Relaxed structures: SnGe3Te4

Biaxial strain was applied to SnGe3Te4 in the (001) plane. Positive strain is tensile. Indices refer to the conventional cell of the ordered crystal (Cm). On the hexagonal axes of the simpler crystal in which Ge and Te aren't told apart, (001) is of the type {0001}. The atoms and the rest of the lattice relaxed, so that the only stress is the imposed one.

SnGe3Te4 (Cm), relaxed in SCAN (VASP):
{"group": "Cm", "cell": {"a": 7.559, "b": 4.246, "c": 14.261, "beta": 101.27}, "sites": [["Ge", "2a", 0.0063, 0, 0.9996], ["Ge", "2a", 0.2499, 0.5, 0.2406], ["Ge", "2a", 0.2562, 0, 0.7582], ["Sn", "2a", 0.4954, 0, 0.4991], ["Te", "2a", 0.0921, 0, 0.3679], ["Te", "2a", 0.0987, 0.5, 0.885], ["Te", "2a", 0.3462, 0, 0.1269], ["Te", "2a", 0.3501, 0.5, 0.6438]]}

SnGe3Te4 (Cm), -1.2% biaxial strain in the (001) plane, relaxed in PBEsol (GPAW):
{"group": "Cm", "cell": {"a": 7.353, "b": 4.169, "c": 14.401, "beta": 100.42}, "sites": [["Ge", "2a", 0.2336, 0.5, 0.2362], ["Ge", "2a", 0.24, 0, 0.7542], ["Ge", "2a", 0.4878, 0.5, 0.9954], ["Sn", "2a", 0.485, 0, 0.4946], ["Te", "2a", 0.107, 0, 0.3707], ["Te", "2a", 0.1141, 0.5, 0.8898], ["Te", "2a", 0.3606, 0, 0.1309], ["Te", "2a", 0.367, 0.5, 0.6491]]}

SnGe3Te4 (Cm), -1.2% biaxial strain in the (001) plane, relaxed in SCAN (VASP):
{"group": "Cm", "cell": {"a": 7.469, "b": 4.196, "c": 14.613, "beta": 101.0}, "sites": [["Ge", "2a", 0.0083, 0, 0.0059], ["Ge", "2a", 0.2573, 0.5, 0.2469], ["Ge", "2a", 0.2632, 0, 0.7652], ["Sn", "2a", 0.0137, 0.5, 0.5072], ["Te", "2a", 0.136, 0, 0.3495], ["Te", "2a", 0.142, 0.5, 0.8678], ["Te", "2a", 0.3884, 0, 0.109], ["Te", "2a", 0.3962, 0.5, 0.6276]]}

SnGe3Te4 (Cm), +1.2% biaxial strain in the (001) plane, relaxed in PBEsol (GPAW):
{"group": "Cm", "cell": {"a": 7.531, "b": 4.271, "c": 13.991, "beta": 100.88}, "sites": [["Ge", "2a", 0.0068, 0, 0.001], ["Ge", "2a", 0.2505, 0.5, 0.2423], ["Ge", "2a", 0.2564, 0, 0.7595], ["Sn", "2a", 0.4943, 0, 0.5008], ["Te", "2a", 0.0927, 0, 0.3664], ["Te", "2a", 0.0982, 0.5, 0.8833], ["Te", "2a", 0.346, 0, 0.1255], ["Te", "2a", 0.3501, 0.5, 0.6422]]}

SnGe3Te4 (Cm), +1.2% biaxial strain in the (001) plane, relaxed in SCAN (VASP):
{"group": "Cm", "cell": {"a": 7.65, "b": 4.298, "c": 14.109, "beta": 101.19}, "sites": [["Ge", "2a", 0.0095, 0, 0.0009], ["Ge", "2a", 0.2536, 0.5, 0.2422], ["Ge", "2a", 0.2587, 0, 0.7594], ["Sn", "2a", 0.4969, 0, 0.5005], ["Te", "2a", 0.0904, 0, 0.367], ["Te", "2a", 0.0955, 0.5, 0.8833], ["Te", "2a", 0.344, 0, 0.1257], ["Te", "2a", 0.3465, 0.5, 0.642]]}

SnGe3Te4 (Cm), +2.4% biaxial strain in the (001) plane, relaxed in PBEsol (GPAW):
{"group": "Cm", "cell": {"a": 7.621, "b": 4.321, "c": 13.864, "beta": 101.04}, "sites": [["Ge", "2a", 0.0088, 0, 0.0011], ["Ge", "2a", 0.2525, 0.5, 0.2426], ["Ge", "2a", 0.2582, 0, 0.7595], ["Sn", "2a", 0.495, 0, 0.501], ["Te", "2a", 0.0914, 0, 0.3666], ["Te", "2a", 0.0964, 0.5, 0.8831], ["Te", "2a", 0.3445, 0, 0.1255], ["Te", "2a", 0.3482, 0.5, 0.6417]]}

SnGe3Te4 (Cm), +2.4% biaxial strain in the (001) plane, relaxed in SCAN (VASP):
{"group": "Cm", "cell": {"a": 7.741, "b": 4.349, "c": 13.987, "beta": 101.21}, "sites": [["Ge", "2a", 0.0117, 0, 0.0015], ["Ge", "2a", 0.2561, 0.5, 0.2429], ["Ge", "2a", 0.2607, 0, 0.7598], ["Sn", "2a", 0.4978, 0, 0.501], ["Te", "2a", 0.0889, 0, 0.3668], ["Te", "2a", 0.0934, 0.5, 0.8827], ["Te", "2a", 0.3422, 0, 0.1253], ["Te", "2a", 0.3442, 0.5, 0.6411]]}

SnGe3Te4 (Cm), +2.4% biaxial strain in the (001) plane, other dimensions held, relaxed in PBEsol (GPAW):
{"group": "Cm", "cell": {"a": 7.621, "b": 4.321, "c": 14.137, "beta": 101.04}, "sites": [["Ge", "2a", 0.0094, 0, 0.0002], ["Ge", "2a", 0.2527, 0.5, 0.2418], ["Ge", "2a", 0.259, 0, 0.7585], ["Sn", "2a", 0.4953, 0, 0.5001], ["Te", "2a", 0.0904, 0, 0.3675], ["Te", "2a", 0.0962, 0.5, 0.8839], ["Te", "2a", 0.3439, 0, 0.1264], ["Te", "2a", 0.348, 0.5, 0.6425]]}

SnGe3Te4 (Cm), +2.4% biaxial strain in the (001) plane, other dimensions held, relaxed in SCAN (VASP):
{"group": "Cm", "cell": {"a": 7.741, "b": 4.349, "c": 14.268, "beta": 101.51}, "sites": [["Ge", "2a", 0.0119, 0, 0], ["Ge", "2a", 0.2555, 0.5, 0.2415], ["Ge", "2a", 0.2611, 0, 0.7584], ["Sn", "2a", 0.4981, 0, 0.4997], ["Te", "2a", 0.0879, 0, 0.3681], ["Te", "2a", 0.0938, 0.5, 0.8841], ["Te", "2a", 0.3419, 0, 0.1267], ["Te", "2a", 0.3447, 0.5, 0.6426]]}
